Relaxed structures: Al2Cu

The outermost plane of Cu on both faces of a (101) film of Al2Cu was replaced by Ru, Ir or Pt. The film has 15 atoms in its cell. They relaxed, at the in-plane lattice that an earlier step gave it.

A (101) film of Al2Cu, about 10 Å thick, relaxed in PBE (VASP):
15
Lattice="4.9364 -0.0003 0 -1.2123 4.7852 0 0 0 21.296" pbc="T T F"
Al 2.37 3.639 6.542
Cu 3.171 1.284 6.832
Al 0.706 0.661 7.239
Al -0.538 2.964 8.373
Cu 1.91 2.306 8.756
Al 3.148 0.072 9.095
Al 0.596 0.701 10.3
Cu 0.656 3.253 10.648
Al 3.133 2.567 10.996
Al 3.11 0.102 12.201
Cu -0.57 4.235 12.54
Al 0.669 2.024 12.923
Al 3.068 2.664 14.057
Cu 4.279 0.421 14.464
Al 1.822 0.224 14.754

A (101) film of Al2Cu, about 10 Å thick, with Ru for the outermost Cu, relaxed in PBE (VASP):
15
Lattice="4.9364 -0.0003 0 -1.2123 4.7852 0 0 0 21.2346" pbc="T T F"
Al 2.535 3.505 6.413
Al 0.898 0.919 6.607
Ru 3.351 1.138 6.832
Al -0.532 2.671 8.445
Cu 1.91 2.252 8.736
Al 3.127 0.022 9.018
Al 0.657 0.669 10.298
Cu 0.652 3.247 10.617
Al 3.088 2.619 10.937
Al 3.066 0.069 12.216
Cu -0.622 4.222 12.499
Al 0.384 1.958 12.79
Ru 4.094 0.56 14.403
Al 3.271 2.914 14.627
Al 1.652 0.351 14.821

A (101) film of Al2Cu, about 10 Å thick, with Ir for the outermost Cu, relaxed in PBE (VASP):
15
Lattice="4.9364 -0.0003 0 -1.2123 4.7852 0 0 0 21.2346" pbc="T T F"
Al 2.532 3.579 6.328
Al 0.825 1.092 6.443
Ir 3.288 1.2 6.717
Al -0.573 2.594 8.481
Cu 1.875 2.256 8.735
Al 3.107 0.019 8.927
Al 0.59 0.647 10.283
Cu 0.674 3.276 10.617
Al 3.083 2.548 10.952
Al 3.068 0.049 12.307
Cu -0.609 4.189 12.5
Al 0.32 1.9 12.753
Ir 4.169 0.514 14.517
Al 3.456 2.886 14.792
Al 1.725 0.366 14.907

A (101) film of Al2Cu, about 10 Å thick, with Pt for the outermost Cu, relaxed in PBE (VASP):
15
Lattice="4.9364 -0.0003 0 -1.2123 4.7852 0 0 0 21.2346" pbc="T T F"
Al 2.332 3.596 6.442
Pt 3.192 1.245 6.796
Al 0.726 0.68 7.083
Al -0.547 2.99 8.326
Cu 1.873 2.335 8.761
Al 3.148 0.097 9.068
Al 0.597 0.709 10.279
Cu 0.662 3.26 10.617
Al 3.141 2.57 10.955
Al 3.134 0.108 12.167
Cu -0.532 4.206 12.474
Al 0.697 2.022 12.909
Al 3.082 2.688 14.152
Pt 4.237 0.432 14.438
Al 1.79 0.176 14.793
